NaIrSe2 (R-3m)

This crystal was modelled from KIrSe2 (R-3m) by replacing K by Na.

We optimised the atoms and lattice with plane-wave r2SCAN in VASP, keeping the symmetry. For comparison we relaxed it with the hybrid HSE06 (VASP).

Computing times, on virtual CPUs of a shared Intel Xeon server
Method | k-points | One run
r2SCAN (VASP) | 8×8×8 | 71 s on 1 CPU
HLE17 (VASP) | 8×8×8 | 95 s on 1 CPU
r2SCAN+rVV10 (VASP) | 8×8×8 | 97 s on 1 CPU
RS-DDH (VASP) | 5×5×5 | 8 min on 2 CPUs
HSE06 (VASP) | 4×4×4 | 2.6 min on 8 CPUs
One run is the wall time to compute the 4-atom cell from scratch, at fixed geometry with those k-points, plus any analysis of its bands, orbitals and charges, which differs between methods. One run of RS-DDH (VASP) leaves out the run for its permittivity. Semilocal runs correct the energies, forces and stresses of HSE06 (VASP) for a coarse k-mesh, and a single run's time leaves them out.

Spin-orbit coupling is left out of the gap, though the crystal holds Ir. A mobility here is the drift mobility that phonons alone allow, with no impurities, defects or alloy disorder; a Hall mobility can be 0.6 to 2 times that. It is from the Boltzmann equation at the r2SCAN geometry, with bands fitted to a separate HSE06 run and spin–orbit coupling added. The phonons and couplings are PBEsol's, as the program for them takes no meta-GGA. The phonons are adjusted to match the speeds of sound and zone-centre vibrations of r2SCAN (VASP), and PBEsol's permittivity is lowered by a rule tuned to measured ones. In tests with r2SCAN the mobility was 0.7 to 1.2 times the highest measured one for the purest crystals (Si, Ge, GaAs and InP). Across 33 crystals this ratio was typically 1.3, as it was with PBEsol, and between 0.8 and 5 in four cases out of five. A change of under about 10% can be numerical. The HSE06 k-mesh is coarse, which can put its gap about 0.05 eV off.

The crystal is trigonal (R-3m). Its primitive cell in JSON:
{"lattice_angstrom": [[-3.8126, 0.0, 0.0], [1.9063, -3.3018, 0.0], [1.9063, 1.1006, 6.5008]], "species": ["Na", "Se", "Se", "Ir"], "fractional": [[0.0, 0.0, 0.0], [0.4603, 0.2302, 0.6905], [0.5397, 0.7698, 0.3095], [0.0, 0.5, 0.5]]}

At 0 K, r2SCAN finds no imaginary vibration at the zone centre.

Method | Band gap (eV) | Formation energy (eV/atom) | Volume per atom (Å³) | Electron mobility at 300 K (mean over directions), in cm²/(V s)
r2SCAN | 1.05 | −0.728 | 20.46 | 199
HSE06 | 1.76 | −0.777 | 20.51 | n/a

In r2SCAN the gap is indirect; the valence edge is mainly Ir d and Se p; the conduction edge is mainly Ir d. LDA in the program VASP disagrees on the band gap, giving 0.59 eV.